Relaxed structures: RbCN4HO

In RbCN4HO, one C atom in 6 was replaced by B, Al or P. All runs used one cell of 48 atoms, in which the atoms and the lattice relaxed.

RbCN4HO (P-1), relaxed in PBEsol:
{"group": "P-1", "cell": {"a": 4.847, "b": 7.087, "c": 7.675, "alpha": 111.66, "beta": 108.3, "gamma": 90.66}, "sites": [["C", "2i", 0.3451, 0.4061, 0.7142], ["H", "2i", 0.2007, 0.4832, 0.2497], ["N", "2i", 0.1418, 0.5253, 0.7659], ["N", "2i", 0.2626, 0.7225, 0.8392], ["N", "2i", 0.4158, 0.4572, 0.2402], ["N", "2i", 0.4715, 0.2644, 0.1631], ["O", "2i", 0.3236, 0.2131, 0.6424], ["Rb", "2i", 0.117, 0.9438, 0.2377]]}

RbCN4HO (P-1), relaxed in r2SCAN:
{"group": "P-1", "cell": {"a": 4.912, "b": 6.953, "c": 7.331, "alpha": 70.75, "beta": 72.15, "gamma": 89.46}, "sites": [["C", "2i", 0.3703, 0.4141, 0.2977], ["H", "2i", 0.0318, 0.4701, 0.7365], ["N", "2i", 0.1832, 0.5546, 0.252], ["N", "2i", 0.3207, 0.745, 0.1683], ["N", "2i", 0.3736, 0.4732, 0.7599], ["N", "2i", 0.4154, 0.2749, 0.8369], ["O", "2i", 0.3129, 0.2232, 0.3741], ["Rb", "2i", 0.1233, 0.9201, 0.7647]]}

P substituting for C in RbCN4HO (P-1), 1 in 6, spin-polarized, relaxed in PBEsol:
48
Lattice="2.6057 4.258 -6.909 4.805 -6.9887 0.0942 -7.2117 -2.726 -6.97" pbc="T T T"
N -2.741 0.087 -12.782
N -1.06 -1.153 -12.174
N -3.22 -1.029 -12.208
Rb 0.152 -4.43 -12.058
C -2.184 -1.838 -11.815
O -2.276 -2.965 -11.26
O 0.121 -5.232 -9.35
O 0.252 1.782 -9.417
C 0.123 0.653 -8.87
C 0.064 -6.355 -8.781
H 2.199 -0.209 -8.723
N 1.117 -0.246 -8.584
H -2.617 -7.139 -8.539
Rb 2.569 -3.769 -8.521
Rb -2.297 -3.72 -8.528
N -3.685 -0.145 -8.485
H -2.623 0.047 -8.534
N -1.037 -7.063 -8.399
N -1.017 0.058 -8.416
N 0.599 -1.324 -7.977
N -4.129 -1.261 -7.886
N -5.424 -1.204 -7.902
N -0.68 -1.129 -7.886
N 4.269 -1.164 -7.774
N 0.81 -4.296 -5.895
N -0.483 -4.179 -5.859
N 4.41 -4.178 -5.863
N 0.898 2.699 -5.931
N -4.054 -4.262 -5.842
N 1.201 -5.447 -5.321
N 3.915 -5.274 -5.269
Rb 2.465 -1.572 -5.326
N 1.269 1.551 -5.335
H -2.02 -5.42 -5.157
H 2.851 -5.424 -5.212
N -0.955 -5.274 -5.241
Rb -2.384 -1.697 -5.232
H 2.929 1.547 -5.185
C 0.132 0.895 -4.961
C 0.082 -6.1 -4.893
O 0.021 -0.221 -4.387
O -0.004 -7.219 -4.317
P 2.388 -3.729 -2.576
O 2.392 -2.201 -2.522
N 1.167 -4.57 -1.77
N 3.515 -4.521 -1.586
Rb -0.005 -0.922 -1.631
N 2.956 -5.413 -0.747

P substituting for C in RbCN4HO (P-1), 1 in 6, spin-polarized, relaxed in r2SCAN:
48
Lattice="2.6809 4.3264 -6.9897 4.8629 -6.8353 0.2286 -7.2695 -2.5103 -6.8347" pbc="T T T"
N -2.651 0.412 -12.69
H -4.185 -0.782 -11.963
N -1 -0.841 -12.012
N -3.154 -0.656 -12.04
Rb 0.209 -3.934 -11.896
C -2.139 -1.467 -11.609
O -2.264 -2.556 -10.999
O 0.324 1.887 -9.525
O 0.188 -4.978 -9.284
C 0.163 0.796 -8.925
C 0.101 -6.062 -8.657
H 2.185 -0.052 -8.688
N 1.139 -0.091 -8.567
H -2.701 0.124 -8.618
N -3.728 -0.044 -8.527
N -0.993 0.244 -8.469
Rb -2.265 -3.569 -8.36
Rb 2.668 -3.568 -8.433
H -2.697 -6.839 -8.3
N -1.01 -6.674 -8.169
N 0.597 -1.131 -7.907
N -0.677 -0.914 -7.86
N -4.19 -1.097 -7.829
N -5.474 -0.961 -7.769
N 4.36 -0.932 -7.672
N 0.959 2.773 -5.983
N 0.863 -4.109 -5.855
N 4.535 -3.95 -5.824
N -4.046 -4.044 -5.67
N -0.412 -3.917 -5.744
N 1.237 -5.254 -5.254
Rb 2.513 -1.341 -5.253
N 1.317 1.664 -5.306
N 4.026 -5.013 -5.175
Rb -2.393 -1.445 -5.19
H 2.995 -5.163 -5.13
N -0.894 -4.958 -5.038
H -1.923 -5.08 -4.908
C 0.173 1.035 -4.923
C 0.12 -5.82 -4.723
O 0.042 -0.038 -4.285
O 0.013 -6.898 -4.089
P 2.402 -3.669 -2.473
O 2.44 -2.152 -2.514
N 1.18 -4.435 -1.623
Rb 0.006 -0.932 -1.581
N 3.53 -4.43 -1.477
N 2.963 -5.275 -0.579
